Relaxed structures: IrNi2Sb6

Films of IrNi2Sb6 were cut with (10-10), (11-20) or (10-11) faces. Each has the bulk's composition, and bare surfaces. Indices refer to the conventional cell of the ordered crystal (P-31m). The in-plane lattice was held at the bulk's, and all atoms relaxed.

The (10-10) surface of IrNi2Sb6 (P-31m), 11.5 Å film, relaxed in r2SCAN:
18
Lattice="6.672 0 0 0 5.0405 0 0 0 22.7963" pbc="T T F"
Sb 2.288 0.976 6.61
Sb 4.384 4.064 6.61
Ni 0 0 6.714
Sb 5.686 1.347 8.495
Ir 3.336 2.52 8.528
Sb 0.986 3.694 8.495
Ni 0 0 10.398
Sb 2.147 1.324 10.589
Sb 4.525 3.716 10.589
Sb 5.483 1.324 12.207
Sb 1.189 3.716 12.207
Ni 3.336 0 12.398
Sb 2.35 1.347 14.301
Ir 0 2.52 14.268
Sb 4.322 3.694 14.301
Ni 3.336 0 16.082
Sb 5.624 0.976 16.187
Sb 1.048 4.064 16.187

The (10-10) surface of IrNi2Sb6 (P-31m), 11.5 Å film, relaxed in PBEsol:
18
Lattice="6.6311 0 0 0 5.0068 0 0 0 22.7963" pbc="T T F"
Sb 2.263 0.976 6.648
Sb 4.368 4.031 6.648
Ni 0 0 6.723
Sb 5.656 1.339 8.513
Ir 3.316 2.503 8.543
Sb 0.975 3.668 8.513
Ni 0 0 10.403
Sb 2.139 1.31 10.589
Sb 4.492 3.697 10.589
Sb 5.455 1.31 12.208
Sb 1.177 3.697 12.208
Ni 3.316 0 12.394
Sb 2.34 1.339 14.283
Ir 0 2.503 14.253
Sb 4.291 3.668 14.283
Ni 3.316 0 16.073
Sb 5.579 0.976 16.148
Sb 1.052 4.031 16.148

The (10-11) surface of IrNi2Sb6 (P-31m), 11.3 Å film, relaxed in r2SCAN:
27
Lattice="8.362 0.0016 0 -2.6629 6.1175 0 0 0 23.6161" pbc="T T F"
Sb 0.829 1.087 6.644
Sb 6.402 2.004 6.916
Ni 0.07 3.433 7.501
Sb 1.746 5.417 7.702
Ir 4.359 5.716 8.013
Ni 2.699 1.038 8.584
Sb -1.469 5.058 8.622
Sb 4.345 3.074 8.763
Sb 1.122 2.727 9.58
Sb 7.16 0.846 10.251
Sb 3.664 0.476 10.821
Ni 5.318 2.338 11.121
Sb -1.45 4.254 11.483
Ir 1.148 4.138 11.808
Sb 3.746 4.022 12.133
Ni 5.34 5.94 12.495
Sb 1.295 1.682 12.795
Sb 6.161 1.314 13.366
Sb 1.174 5.549 14.036
Sb -2.049 5.202 14.854
Ni 2.26 1.12 15.032
Sb 3.765 3.219 14.994
Ir 6.299 2.561 15.603
Sb 0.55 2.859 15.915
Ni 2.226 4.843 16.115
Sb 6.919 0.157 16.7
Sb 4.129 1.072 16.972

The (10-11) surface of IrNi2Sb6 (P-31m), 11.3 Å film, relaxed in PBEsol:
27
Lattice="8.309 0.0008 0 -2.6466 6.0801 0 0 0 23.6161" pbc="T T F"
Sb 0.814 1.057 6.687
Sb 6.351 1.99 6.978
Ni 0.079 3.411 7.507
Sb 1.736 5.378 7.729
Ir 4.339 5.67 8.029
Ni 2.677 1.023 8.587
Sb -1.46 4.996 8.667
Sb 4.29 3.058 8.791
Sb 1.104 2.698 9.595
Sb 7.109 0.833 10.264
Sb 3.614 0.481 10.839
Ni 5.276 2.321 11.119
Sb -1.439 4.209 11.521
Ir 1.14 4.112 11.808
Sb 3.72 4.016 12.095
Ni 5.314 5.905 12.497
Sb 1.313 1.664 12.777
Sb 6.127 1.313 13.352
Sb 1.176 5.527 14.022
Sb -2.01 5.167 14.825
Sb 3.74 3.228 14.949
Ni 2.25 1.122 15.029
Ir 6.251 2.555 15.587
Sb 0.545 2.847 15.887
Ni 2.201 4.814 16.109
Sb 6.885 0.155 16.638
Sb 4.113 1.087 16.929
